CoNiCr2O8 (C2/m)

CoNiCr2O8 was modelled from NiCrO4 (Cmcm) by replacing 50% of the Ni by Co in an ordered pattern.

Method
PBEsol: plane-wave DFT (VASP), gave the structure
PET-OMat-S: machine-learned potential, relaxed for itself
r2SCAN: meta-GGA DFT (VASP), at the PBEsol geometry

Computing times, on virtual CPUs of a shared server
Method | k-points | One run
PBEsol (VASP) | 7×7×6 | 4 min on 16 CPUs
r2SCAN (VASP) | 7×7×6 | 11 min on 16 CPUs
PET-OMat-S | n/a | under 1 s on 1 CPU
One run is the wall time to compute the 12-atom cell from scratch, at fixed geometry with those k-points, plus any analysis of its bands, orbitals and charges, which differs between methods.

PBEsol often misses the gap of magnetic compounds like this one. The spins were started parallel, and another order may lie lower.

Structure
The crystal is monoclinic (C2/m). Its primitive cell in extended XYZ format, in Å:
12
Lattice="2.7017 -3.9917 0.0222 2.7017 3.9917 -0.0222 0 -0.0335 5.9543" pbc="T T T"
O 1.272 0.165 1.416
O 4.132 -0.199 4.538
O 1.272 -0.199 4.538
O 4.132 0.165 1.416
O 2.702 2.057 2.777
O 2.702 -2.178 5.804
O 2.702 -2.09 3.178
O 2.702 2.145 0.15
Cr 2.702 -1.169 4.515
Cr 2.702 1.136 1.439
Co 0 0 0
Ni 0 -0.017 2.977

Stability
At 0 K, PET-OMat-S finds no imaginary vibration in a supercell of 48 atoms. Its PBEsol energy of mixing from NiCrO4 and CoCrO4 in the Cmcm structure is −9 meV/atom.

Properties
Formation energy (eV/atom): PBEsol gives −1.508
Spin moment per atom (μB): PBEsol gives 0.08, r2SCAN gives 0.42
Volume per atom (Å³): PBEsol gives 10.70, PET-OMat-S gives 12.24
Bulk modulus (GPa): PET-OMat-S gives 68

It has no band gap in PBEsol, and the states at the Fermi level are mainly Cr d and Co d.